Relaxed structures: Ti2Ag

In Ti2Ag, one Ti atom in 18 was replaced by Ca, Ga or Re. All runs used one cell of 27 atoms, in which the atoms and the lattice relaxed.

Ca substituting for Ti in Ti2Ag (I4/mmm), 1 in 18, relaxed in r2SCAN:
{"group": "I4mm", "cell": {"a": 8.893, "c": 11.98}, "sites": [["Ag", "2a", 0, 0, 0.6719], ["Ag", "8c", 0.1772, 0.1772, 0.1699], ["Ag", "8d", 0, 0.3319, 0.666], ["Ca", "2a", 0, 0, 0.0204], ["Ti", "2a", 0, 0, 0.3355], ["Ti", "8c", 0.1653, 0.1653, 0.4919], ["Ti", "8c", 0.1687, 0.1687, 0.8382], ["Ti", "8d", 0, 0.3321, 0.3351], ["Ti", "8d", 0, 0.3409, 0.9919]]}

Ca substituting for Ti in Ti2Ag (I4/mmm), 1 in 18, relaxed in PBEsol:
{"group": "I4mm", "cell": {"a": 8.806, "c": 11.859}, "sites": [["Ag", "2a", 0, 0, 0.6734], ["Ag", "8c", 0.1762, 0.1762, 0.1691], ["Ag", "8d", 0, 0.3318, 0.6664], ["Ca", "2a", 0, 0, 0.0174], ["Ti", "2a", 0, 0, 0.3348], ["Ti", "8c", 0.1648, 0.1648, 0.4925], ["Ti", "8c", 0.1694, 0.1694, 0.8381], ["Ti", "8d", 0, 0.3321, 0.335], ["Ti", "8d", 0, 0.3411, 0.9925]]}

Ca substituting for Ti in Ti2Ag (I4/mmm), 1 in 18, relaxed in HSE06:
{"group": "I4mm", "cell": {"a": 8.885, "c": 12.051}, "sites": [["Ag", "2a", 0, 0, 0.6714], ["Ag", "8c", 0.1768, 0.1768, 0.1706], ["Ag", "8d", 0, 0.3324, 0.6654], ["Ca", "2a", 0, 0, 0.0207], ["Ti", "2a", 0, 0, 0.3385], ["Ti", "8c", 0.1658, 0.1658, 0.4903], ["Ti", "8c", 0.1682, 0.1682, 0.8395], ["Ti", "8d", 0, 0.3319, 0.3368], ["Ti", "8d", 0, 0.3404, 0.9897]]}

Ga substituting for Ti in Ti2Ag (I4/mmm), 1 in 18, relaxed in r2SCAN:
{"group": "I4mm", "cell": {"a": 8.744, "c": 11.993}, "sites": [["Ag", "2a", 0, 0, 0.6715], ["Ag", "8c", 0.1663, 0.1663, 0.1661], ["Ag", "8d", 0, 0.3342, 0.6649], ["Ga", "2a", 0, 0, 0.9876], ["Ti", "2a", 0, 0, 0.3367], ["Ti", "8c", 0.1638, 0.1638, 0.4945], ["Ti", "8c", 0.1687, 0.1687, 0.8382], ["Ti", "8d", 0, 0.3283, 0.9971], ["Ti", "8d", 0, 0.3352, 0.3403]]}

Ga substituting for Ti in Ti2Ag (I4/mmm), 1 in 18, relaxed in PBEsol:
{"group": "I4mm", "cell": {"a": 8.657, "c": 11.895}, "sites": [["Ag", "2a", 0, 0, 0.6721], ["Ag", "8c", 0.1663, 0.1663, 0.1656], ["Ag", "8d", 0, 0.3339, 0.6653], ["Ga", "2a", 0, 0, 0.9894], ["Ti", "2a", 0, 0, 0.3361], ["Ti", "8c", 0.1636, 0.1636, 0.4947], ["Ti", "8c", 0.169, 0.169, 0.8383], ["Ti", "8d", 0, 0.3292, 0.9971], ["Ti", "8d", 0, 0.335, 0.3396]]}

Ga substituting for Ti in Ti2Ag (I4/mmm), 1 in 18, relaxed in HSE06:
{"group": "I4mm", "cell": {"a": 8.755, "c": 12.001}, "sites": [["Ag", "2a", 0, 0, 0.6716], ["Ag", "8c", 0.1664, 0.1664, 0.1656], ["Ag", "8d", 0, 0.3341, 0.6653], ["Ga", "2a", 0, 0, 0.9878], ["Ti", "2a", 0, 0, 0.3384], ["Ti", "8c", 0.1641, 0.1641, 0.4929], ["Ti", "8c", 0.1683, 0.1683, 0.8398], ["Ti", "8d", 0, 0.3293, 0.9953], ["Ti", "8d", 0, 0.3345, 0.3416]]}

Re substituting for Ti in Ti2Ag (I4/mmm), 1 in 18, relaxed in r2SCAN:
{"group": "I4mm", "cell": {"a": 8.51, "c": 12.564}, "sites": [["Ag", "2a", 0, 0, 0.6703], ["Ag", "8c", 0.1649, 0.1649, 0.1635], ["Ag", "8d", 0, 0.3353, 0.67], ["Re", "2a", 0, 0, 0.342], ["Ti", "2a", 0, 0, 0.9906], ["Ti", "8c", 0.1676, 0.1676, 0.4987], ["Ti", "8c", 0.1679, 0.1679, 0.8387], ["Ti", "8d", 0, 0.3178, 0.3374], ["Ti", "8d", 0, 0.336, 0.9909]]}

Re substituting for Ti in Ti2Ag (I4/mmm), 1 in 18, relaxed in PBEsol:
{"group": "I4mm", "cell": {"a": 8.418, "c": 12.468}, "sites": [["Ag", "2a", 0, 0, 0.6699], ["Ag", "8c", 0.165, 0.165, 0.1641], ["Ag", "8d", 0, 0.3351, 0.6695], ["Re", "2a", 0, 0, 0.3418], ["Ti", "2a", 0, 0, 0.991], ["Ti", "8c", 0.1674, 0.1674, 0.4987], ["Ti", "8c", 0.1679, 0.1679, 0.8384], ["Ti", "8d", 0, 0.3194, 0.3371], ["Ti", "8d", 0, 0.3356, 0.9916]]}

Re substituting for Ti in Ti2Ag (I4/mmm), 1 in 18, relaxed in HSE06:
{"group": "I4mm", "cell": {"a": 8.576, "c": 12.431}, "sites": [["Ag", "2a", 0, 0, 0.6714], ["Ag", "8c", 0.1645, 0.1645, 0.1622], ["Ag", "8d", 0, 0.3358, 0.6718], ["Re", "2a", 0, 0, 0.3427], ["Ti", "2a", 0, 0, 0.9872], ["Ti", "8c", 0.1681, 0.1681, 0.4988], ["Ti", "8c", 0.1682, 0.1682, 0.8394], ["Ti", "8d", 0, 0.316, 0.339], ["Ti", "8d", 0, 0.3364, 0.9884]]}
